Crystal record: Mg3CdZn4Te8 (Pm)

Mg3CdZn4Te8 was modelled from Mg3CdZn4O8 (Pm; itself made from ZnO by substitution) by replacing O by Te.

Structure relaxed by PBE in the program VASP. Also run on that structure: the hybrid HSE06@PBE (GPAW). Relaxed separately: the machine-learned potential MACE-MPA-0.

Computing times, on virtual CPUs of a shared server
Method | k-points | One run
PBE (VASP) | 4×6×2 | not given
mBJ (VASP) | 4×6×2 | not given
HSE06@PBE (GPAW) | 2×3×1 | 3 min on 8 CPUs
MACE-MPA-0 | n/a | under 1 s on 1 CPU
One run is the wall time to compute the 16-atom cell from scratch, at fixed geometry with those k-points, plus any analysis of its bands, orbitals and charges, which differs between methods.

Spin-orbit coupling is left out of the properties listed below, though the crystal holds Te.

Monoclinic, Pm (No. 6), with a = 7.779 Å, b = 4.484 Å, c = 14.778 Å, β = 90.1°
Te 1b (0.835, 1/2, 0.5583), 1b (0.157, 1/2, 0.8097), 1b (0.836, 1/2, 0.0661), 1b (0.176, 1/2, 0.3140), 1a (0.331, 0, 0.5540), 1a (0.676, 0, 0.8000), 1a (0.332, 0, 0.0717), 1a (0.657, 0, 0.3194)
Mg 1b (0.168, 1/2, 0.0005), 1b (0.832, 1/2, 0.2549), 1a (0.330, 0, 0.7437)
Zn 1b (0.836, 1/2, 0.7414), 1b (0.167, 1/2, 0.4959), 1a (0.335, 0, 0.2546), 1a (0.665, 0, 0.5012)
Cd 1a (0.665, 0, 0.9932)

Property | Method and value
Band gap (eV) | PBE gives 1.23, HSE06@PBE gives 2.01
Formation energy (eV/atom) | PBE gives −0.599, MACE-MPA-0 gives −0.632
Volume per atom (Å³) | PBE gives 32.22, MACE-MPA-0 gives 32.55
Bulk modulus (GPa) | MACE-MPA-0 gives 40
Harmonic-mean electron mass (m_e) | PBE gives 0.110
Harmonic-mean hole mass (m_e) | PBE gives 0.29

In PBE the gap is direct; the valence edge is mainly Te p; the conduction edge is mainly Zn s and Te s.

At 0 K, MACE-MPA-0 finds no imaginary vibration in a supercell of 64 atoms.